Relaxed structures: MgLa2HfO6

Films of MgLa2HfO6 with (11-20) faces were cut to different thicknesses. Each has the bulk's composition, and bare surfaces. The in-plane lattice was held at the bulk's, and all atoms relaxed.

MgLa2HfO6 (R-3), relaxed in HSE06:
{"group": "R-3", "cell": {"a": 5.728, "c": 13.776}, "sites": [["Hf", "3b", 0, 0, 0.5], ["La", "6c", 0, 0, 0.2477], ["Mg", "3a", 0, 0, 0], ["O", "18f", 0.0011, 0.4124, 0.2496]]}

The (11-20) surface of MgLa2HfO6 (R-3), 5.7 Å film, relaxed in HSE06:
20
Lattice="5.6588 0.0102 0 -0.1542 8.0505 0 0 0 18.2101" pbc="T T F"
O 4.438 0.178 6.57
O 0.871 4.126 6.909
La 5.359 5.956 7.538
La 0.061 2.025 7.582
Hf 2.981 0.051 7.857
O 2.452 2.033 8.032
Mg 2.504 4.077 8.055
O 2.97 6.05 8.055
O 0.822 7.856 8.226
O 4.446 3.807 8.662
O 3.965 0.234 9.548
O 1.776 4.225 9.984
O 0.3 1.997 10.178
O 5.287 6.041 10.155
Mg 0.094 8.004 10.155
Hf 5.431 3.99 10.353
La 2.691 2.006 10.628
La 2.897 6.135 10.673
O 1.727 7.955 11.301
O 3.973 3.863 11.64

The (11-20) surface of MgLa2HfO6 (R-3), 5.7 Å film, relaxed in PBEsol:
20
Lattice="5.6283 0 0 -0.1678 8.0169 0 0 0 18.2101" pbc="T T F"
O 4.415 0.147 6.569
O 0.837 4.095 6.911
La 5.31 5.922 7.545
La 0.039 2.004 7.595
Hf 2.96 0.044 7.86
O 2.437 2.02 8.035
Mg 2.47 4.053 8.054
O 2.927 6.016 8.077
O 0.788 7.827 8.217
O 4.406 3.78 8.669
O 3.953 0.229 9.541
O 1.774 4.198 9.993
O 5.264 6.01 10.133
O 0.294 1.988 10.175
Mg 0.092 7.973 10.156
Hf 5.399 3.965 10.35
La 2.691 2.004 10.615
La 2.881 6.104 10.665
O 1.725 7.93 11.299
O 3.944 3.861 11.641

The (11-20) surface of MgLa2HfO6 (R-3), 5.7 Å film, relaxed in r2SCAN:
20
Lattice="5.6612 0.0094 0 -0.1555 8.0548 0 0 0 18.2101" pbc="T T F"
O 4.468 0.157 6.569
O 0.866 4.119 6.893
La 5.382 5.964 7.541
La 0.055 2.022 7.583
Hf 2.99 0.046 7.846
O 2.476 2.034 7.995
Mg 2.509 4.074 8.03
O 2.958 6.047 8.023
O 0.833 7.871 8.266
O 4.444 3.819 8.676
O 3.97 0.223 9.534
O 1.764 4.216 9.944
O 0.277 1.998 10.215
O 5.301 6.049 10.187
Mg 0.088 8.013 10.18
Hf 5.424 3.996 10.364
La 2.698 2.01 10.627
La 2.877 6.132 10.67
O 1.732 7.968 11.317
O 3.947 3.885 11.641

The (11-20) surface of MgLa2HfO6 (R-3), 8.6 Å film, relaxed in HSE06:
30
Lattice="5.6588 0.0102 0 -0.1542 8.0505 0 0 0 21.0659" pbc="T T F"
O 4.739 0.106 6.707
O 0.825 4.18 6.776
O 2.542 2.013 7.559
La 0.135 2.089 7.562
La 5.518 5.996 7.694
Hf 3.052 0.063 7.776
Mg 2.615 4.038 7.753
O 3.034 6.034 7.885
O 1.001 7.923 8.632
O 4.503 3.712 8.772
O 3.905 0.301 9.508
O 1.698 4.094 9.522
O 5.221 6.053 10.301
Mg 0 0 10.533
Hf -0.077 4.025 10.533
La 2.787 5.99 10.477
La 2.717 2.071 10.588
O 0.284 2.008 10.765
O 3.806 3.967 11.544
O 1.599 7.76 11.558
O 1.001 4.349 12.294
O 4.504 0.138 12.434
O 2.471 2.027 13.181
Mg 2.89 4.023 13.313
Hf 2.453 7.997 13.29
La -0.013 2.065 13.371
O 2.963 6.048 13.507
La 5.369 5.972 13.503
O 4.68 3.881 14.29
O 0.766 7.955 14.359

The (11-20) surface of MgLa2HfO6 (R-3), 8.6 Å film, relaxed in PBEsol:
30
Lattice="5.6283 0 0 -0.1678 8.0169 0 0 0 21.0659" pbc="T T F"
O 4.748 0.064 6.736
O 0.795 4.15 6.797
O 2.545 1.995 7.511
La 0.135 2.068 7.596
Mg 2.607 4.005 7.74
La 5.491 5.964 7.723
Hf 3.041 0.059 7.78
O 2.987 6 7.904
O 0.988 7.917 8.673
O 4.459 3.679 8.787
O 3.89 0.308 9.508
O 1.687 4.041 9.515
O 5.19 6.02 10.274
Mg 0 0 10.533
Hf -0.084 4.008 10.533
La 2.76 5.956 10.468
La 2.7 2.061 10.598
O 0.27 1.997 10.791
O 3.773 3.976 11.551
O 1.571 7.709 11.558
O 1.002 4.338 12.279
O 4.473 0.1 12.393
O 2.473 2.017 13.162
La -0.03 2.053 13.343
Mg 2.854 4.012 13.326
Hf 2.419 7.958 13.286
La 5.325 5.949 13.47
O 2.916 6.022 13.555
O 4.666 3.867 14.269
O 0.713 7.953 14.33

The (11-20) surface of MgLa2HfO6 (R-3), 8.6 Å film, relaxed in r2SCAN:
30
Lattice="5.6612 0.0094 0 -0.1555 8.0548 0 0 0 21.0659" pbc="T T F"
O 4.758 0.089 6.711
O 0.83 4.165 6.776
O 2.569 2.011 7.56
La 0.134 2.082 7.584
Mg 2.628 4.034 7.746
La 5.54 5.992 7.698
Hf 3.06 0.055 7.77
O 3.013 6.033 7.871
O 1.014 7.937 8.663
O 4.494 3.734 8.775
O 3.92 0.286 9.498
O 1.694 4.09 9.51
O 5.241 6.058 10.317
Mg 0 0 10.533
Hf -0.078 4.027 10.533
La 2.781 5.998 10.483
La 2.724 2.066 10.583
O 0.264 2.006 10.748
O 3.812 3.974 11.556
O 1.585 7.778 11.567
O 1.011 4.33 12.291
O 4.492 0.127 12.403
O 2.493 2.031 13.195
Mg 2.878 4.03 13.32
Hf 2.445 8.009 13.296
La -0.035 2.073 13.367
La 5.372 5.982 13.482
O 2.936 6.053 13.506
O 4.675 3.899 14.29
O 0.748 7.975 14.355

The (11-20) surface of MgLa2HfO6 (R-3), 11.4 Å film, relaxed in HSE06:
40
Lattice="5.6588 0.0102 0 -0.1542 8.0505 0 0 0 23.9217" pbc="T T F"
O 4.731 0.093 6.696
O 0.772 4.186 6.805
O 2.515 2.019 7.487
La 0.105 2.087 7.568
La 5.497 6.02 7.699
Hf 3.038 0.086 7.76
Mg 2.576 4.034 7.764
O 2.995 6.043 7.894
O 0.999 7.968 8.647
O 4.434 3.645 8.835
O 3.922 0.353 9.468
O 1.67 4.063 9.543
O 5.227 6.042 10.205
La 2.784 6.018 10.462
Mg -0.093 8.032 10.493
La 2.718 2.11 10.587
Hf 5.542 4.039 10.555
O 0.286 2.009 10.833
O 3.792 4.043 11.633
O 1.648 7.688 11.617
O 0.95 4.392 12.305
O 4.465 8.048 12.289
O 2.466 2.022 13.089
La 0.034 1.92 13.334
Mg 2.691 4.049 13.429
Hf 2.715 8.052 13.367
La 5.473 6.073 13.459
O 3.03 6.049 13.717
O 0.928 8.018 14.379
O 4.489 3.688 14.453
O 3.977 0.395 15.086
O 1.599 4.113 15.275
O 5.262 6.048 16.028
Hf 5.373 3.954 16.162
La 2.76 6.071 16.223
Mg 0.022 8.047 16.157
La 2.647 1.943 16.354
O 0.238 2.012 16.435
O 1.826 7.895 17.117
O 3.68 3.948 17.225

The (11-20) surface of MgLa2HfO6 (R-3), 11.4 Å film, relaxed in PBEsol:
40
Lattice="5.6283 0 0 -0.1678 8.0169 0 0 0 23.9217" pbc="T T F"
O 4.748 0.058 6.726
O 0.757 4.146 6.826
O 2.528 1.997 7.474
La 0.114 2.061 7.611
La 5.478 5.977 7.725
Hf 3.04 0.072 7.769
Mg 2.578 4.001 7.759
O 2.967 6.003 7.906
O 0.997 7.945 8.683
O 4.4 3.621 8.847
O 3.918 0.344 9.478
O 1.658 4.025 9.543
O 5.201 6.008 10.202
La 2.758 5.983 10.46
Mg -0.097 7.996 10.501
La 2.704 2.091 10.587
Hf 5.503 4.01 10.563
O 0.268 1.995 10.85
O 3.751 4.036 11.634
O 1.63 7.654 11.612
O 0.932 4.371 12.309
O 4.44 7.989 12.288
O 2.462 2.013 13.072
La 0.027 1.917 13.335
Mg 2.66 4.029 13.421
Hf 2.687 8.015 13.358
La 5.433 6.042 13.461
O 2.989 6.018 13.72
O 4.44 3.665 14.444
O 0.904 8 14.378
O 3.959 0.388 15.074
O 1.565 4.08 15.239
O 5.224 6.023 16.016
Mg 0.153 0.007 16.162
Hf 5.319 3.936 16.152
La 2.713 6.048 16.197
La 2.616 1.948 16.31
O 0.203 2.012 16.447
O 1.806 7.879 17.096
O 3.611 3.95 17.196

The (11-20) surface of MgLa2HfO6 (R-3), 11.4 Å film, relaxed in r2SCAN:
40
Lattice="5.6612 0.0094 0 -0.1555 8.0548 0 0 0 23.9217" pbc="T T F"
O 4.759 0.073 6.698
O 0.791 4.17 6.8
O 2.555 2.014 7.487
La 0.115 2.078 7.581
La 5.528 6.011 7.701
Hf 3.057 0.074 7.755
Mg 2.6 4.029 7.757
O 2.985 6.038 7.882
O 1.021 7.982 8.672
O 4.438 3.672 8.828
O 3.947 0.335 9.462
O 1.67 4.054 9.53
O 5.254 6.046 10.226
La 2.779 6.022 10.471
Mg -0.09 8.037 10.495
La 2.725 2.096 10.582
Hf 5.546 4.038 10.553
O 0.269 2.006 10.822
O 3.799 4.045 11.642
O 1.64 7.709 11.619
O 0.958 4.377 12.302
O 4.459 8.051 12.28
O 2.484 2.026 13.1
La 0.028 1.936 13.34
Mg 2.687 4.05 13.427
Hf 2.713 8.058 13.369
La 5.479 6.074 13.451
O 3.004 6.05 13.696
O 0.928 8.033 14.392
O 4.468 3.707 14.459
O 3.976 0.369 15.093
O 1.576 4.105 15.25
O 5.274 6.058 16.039
Mg 0.153 0.003 16.164
Hf 5.357 3.967 16.167
La 2.731 6.085 16.221
La 2.638 1.954 16.341
O 0.198 2.018 16.434
O 1.807 7.917 17.122
O 3.656 3.969 17.223
